MgCuPtAl (F-43m)

MgCuPtAl was derived from MgRhPtAl (F-43m) by replacing Rh by Cu.

r2SCAN: meta-GGA DFT (our DFT code), gave the structure
PBEsol: plane-wave DFT (our DFT code), relaxed for itself

Computing times, on virtual CPUs of a shared AMD EPYC server
Method | k-points | One run
r2SCAN (our DFT code) | 10×10×10 | 25 s on 1 CPU
PBEsol (our DFT code) | 10×10×10 | 15 s on 1 CPU
OFR2 (VASP) | 10×10×10 | not given
r2SCAN+SOC (VASP) | 10×10×10 | not given
HSE06 (our DFT code) | 8×8×8 | 46 s on 2 CPUs
HSEsol (our DFT code) | 8×8×8 | 43 s on 2 CPUs
One run is the wall time to compute the 4-atom cell from scratch, at fixed geometry with those k-points, plus any analysis of its bands, orbitals and charges, which differs between methods.

The plasma energy is the unscreened one, from the bands' slopes on the Fermi surface, which was sampled on a fine grid of its own, and not on the k-mesh. It is not the plasmon's energy, which is shifted by transitions between bands. Among metals that have been measured, Drude fits to optical data mostly come within 10% of such values for simple and noble metals. They are up to about 40% lower for transition metals and their compounds, and lower still for strongly correlated ones. Spin-orbit coupling can matter with Pt: in tests on metals with 5d elements, it lowered the plasma energy by 5% typically and 17% at most. The resistivity is only the part that phonons cause in a perfect, ordered crystal, by the Boltzmann equation with harmonic phonons and no thermal expansion. In tests, half of 74 compounds measured 1.1 to 2 times r2SCAN's value, or 1.2 to 2.1 times PBEsol's, in part from their defects. A quarter measured more, carbides often several times as much, and a few about a third less than was computed. Spin-orbit coupling is left out, and can matter with Pt: in tests with Ta, W, Re, Ir and Pt, leaving it out put the resistivity 4 to 36% low.

The crystal is cubic (F-43m). Its primitive cell in extended XYZ format, in Å:
4
Lattice="0 3.0627 3.0627 3.0627 0 3.0627 3.0627 3.0627 0" pbc="T T T"
Mg 0 0 0
Al 3.063 3.063 3.063
Cu 4.594 4.594 4.594
Pt 1.531 1.531 1.531

Property | r2SCAN | PBEsol
Formation energy (eV/atom) | −0.643 | −0.592
Volume per atom (Å³) | 14.36 | 14.28
Resistivity from phonons at 300 K (mean over directions), in μΩ cm | 6.49 | 6.95
Drude plasma energy (mean over directions), in eV | 8.05 | 7.88

It has no band gap in r2SCAN. It has none in HSE06 or HSEsol either.

At 0 K, r2SCAN finds no imaginary vibration in a supercell of 256 atoms.